Crystal record: Ni2Cu5 (C2/m)

The starting structure is that of Cu (Fm-3m), with 2/7 of the Cu replaced by Ni in one ordered arrangement.

Structure relaxed by PBE in the program GPAW. Relaxed separately: the machine-learned potential MACE-MPA-0.

Computing times, on virtual CPUs of a shared server
Method | k-points | One run
PBE (GPAW) | 12×12×7 | 4.8 min on 8 CPUs
MACE-MPA-0 | n/a | under 1 s on 1 CPU
One run is the wall time to compute the 7-atom cell from scratch, at fixed geometry with those k-points, plus any analysis of its bands, orbitals and charges, which differs between methods.

The density of states is a broadened average over interpolated bands, and can be 20% or more from the value at the Fermi level itself. The properties listed below are for a state with no moment on Ni.

Method | Formation energy (eV/atom) | Volume per atom (Å³) | Bulk modulus (GPa) | Density of states at E_F (states/eV per atom)
PBE | 0.014 | 11.65 | n/a | 0.59
MACE-MPA-0 | 0.010 | 11.65 | 147 | n/a

It has no band gap in PBE, and the states at the Fermi level are mainly Ni d and Cu d.

At 0 K, MACE-MPA-0 finds no imaginary vibration in a supercell of 56 atoms.

The crystal is monoclinic (C2/m). Its primitive cell in extended XYZ format, in Å:
7
Lattice="4.0038 -1.8047 -0.009 4.0038 1.8047 -0.009 -0.8134 0 5.6454" pbc="T T T"
Ni 4.391 0 5.241
Ni 2.803 0 0.387
Cu 6.784 0 4.44
Cu 1.183 0 3.649
Cu 3.597 0 2.814
Cu 6.012 0 1.978
Cu 0.41 0 1.188